Relaxed structures: MoO3

The amount of Re in MoO3 was varied, by putting it in place of one Mo atom in cells of 32 and 16 atoms. In each cell the atoms and the lattice relaxed.

Re substituting for Mo in MoO3 (Pnma), 25% Re, relaxed in r2SCAN+rVV10 (doubtful):
16
Lattice="0 3.7203 0 -0.0215 0 3.758 13.9098 0 -0.089" pbc="T T T"
Re 1.421 0.93 0.007
O 3.087 0.93 0.016
O 0.993 2.79 0.005
O 5.744 2.79 -0.005
Mo 8.401 0.93 1.694
O 5.969 0.93 1.833
O 10.068 0.93 1.773
O 7.877 2.79 1.847
O 12.723 2.79 1.782
O 1.228 0.93 1.885
O 3.785 2.79 1.894
Mo 5.46 2.79 1.97
O 8.102 0.93 3.679
O 13.059 0.93 3.663
O 10.766 2.79 3.651
Mo 12.423 2.79 3.66

Re substituting for Mo in MoO3 (Pnma), 25% Re, relaxed in rVV10:
16
Lattice="0 3.7624 0 -0.0212 0 3.8056 14.2146 0 -0.0875" pbc="T T T"
Re 1.453 0.941 0.007
O 3.145 0.941 0.016
O 1.017 2.822 0.005
O 5.861 2.822 -0.006
Mo 8.588 0.941 1.72
O 10.278 0.941 1.799
O 12.99 2.822 1.807
O 1.264 0.941 1.909
O 6.095 0.941 1.86
O 3.88 2.822 1.918
O 8.056 2.822 1.87
Mo 5.577 2.822 1.992
O 8.29 0.941 3.729
O 13.347 0.941 3.712
O 11.013 2.822 3.699
Mo 12.692 2.822 3.708
